Relaxed structures: Cd5STe4

In Cd5STe4, every Cd atom was replaced by Zn or Hg. Each began in the structure of Cd5STe4, and the atoms and the lattice relaxed within its symmetry.

Hg5STe4 (R3m), held on the lattice of Cd5STe4, relaxed in PBEsol (VASP):
{"group": "R3m", "cell": {"a": 4.499, "c": 55.13}, "sites": [["Hg", "3a", 0, 0, 0.2022], ["Hg", "3a", 0, 0, 0.3974], ["Hg", "3a", 0, 0, 0.6049], ["Hg", "3a", 0, 0, 0.7998], ["Hg", "3a", 0, 0, 0.9952], ["S", "3a", 0, 0, 0.9491], ["Te", "3a", 0, 0, 0.1516], ["Te", "3a", 0, 0, 0.3469], ["Te", "3a", 0, 0, 0.5537], ["Te", "3a", 0, 0, 0.7492]]}
